Trigonal CaZrBi2 from first principles

The starting structure is that of ErAs (Fm-3m), with Er replaced by equal parts of Ca and Zr and As replaced by Bi in one ordered arrangement.

Method
We optimised the atoms and lattice with plane-wave PBE in Quantum ESPRESSO, keeping the symmetry. For comparison we relaxed it with the machine-learned potential PET-OMAD-S.

Computing times, on virtual CPUs of a shared server
Method | k-points | One run
PBE (Quantum ESPRESSO) | 10×10×10 | 79 s on 8 CPUs
PET-OMAD-S | n/a | under 1 s on 1 CPU
One run is the wall time to compute the 4-atom cell from scratch, at fixed geometry with those k-points, plus any analysis of its bands, orbitals and charges, which differs between methods.

The density of states is a broadened average over interpolated bands, and can be 20% or more from the value at the Fermi level itself. The Fermi velocity is from interpolated bands, which at times puts it 10 to 20% too low.

Structure
{"space_group": "R-3m (No. 166, hexagonal axes)", "abc_angstrom": [4.296, 4.296, 22.643], "angles": [90, 90, 120], "sites": [["Ca", "3a", 0, 0, 0], ["Zr", "3b", 0, 0, 0.5], ["Bi", "6c", 0, 0, 0.2431]]}

Stability
At 0 K, PBE in the program GPAW finds no imaginary vibration at the zone centre.

Properties
Property | PBE | PET-OMAD-S
Formation energy (eV/atom) | −0.558 | −0.599
Volume per atom (Å³) | 30.16 | 28.92
Bulk modulus (GPa) | n/a | 54
Density of states at E_F (states/eV per atom) | 0.28 | n/a
Highest phonon at Γ (cm⁻¹) | n/a | 179
Mean Fermi velocity (10⁵ m/s) | 5.5 | n/a

It has no band gap in PBE, and the states at the Fermi level are mainly Zr d and Bi p.